Relaxed structures: W2GeSi3

Shear strain was applied to W2GeSi3 between [001] and [010]. The strain is the decrease of the right angle between them, in hundredths of a radian. Indices refer to the conventional cell of the ordered crystal (P2/m). On the tetragonal axes of the simpler crystal in which Si and Ge aren't told apart, [001] is of the type <331> and [010] is of the type <110>. Only the atoms relaxed in the strained cells.

W2GeSi3 (P2/m), +1.12% shear strain between [001] and [010], relaxed in r2SCAN (VASP):
{"group": "P-1", "cell": {"a": 4.562, "b": 4.585, "c": 7.938, "alpha": 89.36, "beta": 89.68, "gamma": 90.0}, "sites": [["Ge", "2i", 0.2486, 0.5003, 0.9123], ["Si", "2i", 0.0013, 0.9998, 0.3331], ["Si", "2i", 0.2518, 0.4997, 0.5781], ["Si", "2i", 0.4903, 0.0001, 0.1699], ["W", "1a", 0, 0, 0], ["W", "1f", 0.5, 0, 0.5], ["W", "2i", 0.2485, 0.5003, 0.2556]]}

W2GeSi3 (P2/m), +1.12% shear strain between [001] and [010], relaxed in PBEsol (VASP):
{"group": "P-1", "cell": {"a": 4.564, "b": 4.57, "c": 7.919, "alpha": 89.36, "beta": 89.94, "gamma": 90.0}, "sites": [["Ge", "2i", 0.2489, 0.5003, 0.9125], ["Si", "2i", 0.0009, 0.9998, 0.3332], ["Si", "2i", 0.2514, 0.4997, 0.5785], ["Si", "2i", 0.491, 0.0001, 0.1697], ["W", "1a", 0, 0, 0], ["W", "1f", 0.5, 0, 0.5], ["W", "2i", 0.2486, 0.5003, 0.2554]]}

W2GeSi3 (P2/m), +2.25% shear strain between [001] and [010], relaxed in r2SCAN (VASP):
{"group": "P-1", "cell": {"a": 4.562, "b": 4.585, "c": 7.939, "alpha": 88.71, "beta": 89.68, "gamma": 90.0}, "sites": [["Ge", "2i", 0.2486, 0.5005, 0.9123], ["Si", "2i", 0.0013, 0.9995, 0.3331], ["Si", "2i", 0.2518, 0.4995, 0.578], ["Si", "2i", 0.4903, 0.0001, 0.17], ["W", "1a", 0, 0, 0], ["W", "1f", 0.5, 0, 0.5], ["W", "2i", 0.2485, 0.5006, 0.2556]]}

W2GeSi3 (P2/m), +2.25% shear strain between [001] and [010], relaxed in PBEsol (VASP):
{"group": "P-1", "cell": {"a": 4.564, "b": 4.57, "c": 7.92, "alpha": 88.71, "beta": 89.94, "gamma": 90.0}, "sites": [["Ge", "2i", 0.2489, 0.5005, 0.9125], ["Si", "2i", 0.0009, 0.9995, 0.3332], ["Si", "2i", 0.2514, 0.4995, 0.5785], ["Si", "2i", 0.491, 0.0001, 0.1697], ["W", "1a", 0, 0, 0], ["W", "1f", 0.5, 0, 0.5], ["W", "2i", 0.2486, 0.5006, 0.2554]]}

W2GeSi3 (P2/m), +3.38% shear strain between [001] and [010], relaxed in r2SCAN (VASP):
{"group": "P-1", "cell": {"a": 4.562, "b": 4.585, "c": 7.939, "alpha": 88.06, "beta": 89.68, "gamma": 89.99}, "sites": [["Ge", "2i", 0.2486, 0.5008, 0.9123], ["Si", "2i", 0.0013, 0.9993, 0.3331], ["Si", "2i", 0.2517, 0.4992, 0.578], ["Si", "2i", 0.4903, 0.0002, 0.17], ["W", "1a", 0, 0, 0], ["W", "1f", 0.5, 0, 0.5], ["W", "2i", 0.2484, 0.501, 0.2557]]}

W2GeSi3 (P2/m), +3.38% shear strain between [001] and [010], relaxed in PBEsol (VASP):
{"group": "P-1", "cell": {"a": 4.564, "b": 4.571, "c": 7.92, "alpha": 88.06, "beta": 89.94, "gamma": 90.0}, "sites": [["Ge", "2i", 0.2489, 0.5008, 0.9125], ["Si", "2i", 0.0009, 0.9993, 0.3332], ["Si", "2i", 0.2514, 0.4993, 0.5785], ["Si", "2i", 0.491, 0.0002, 0.1697], ["W", "1a", 0, 0, 0], ["W", "1f", 0.5, 0, 0.5], ["W", "2i", 0.2485, 0.5009, 0.2555]]}
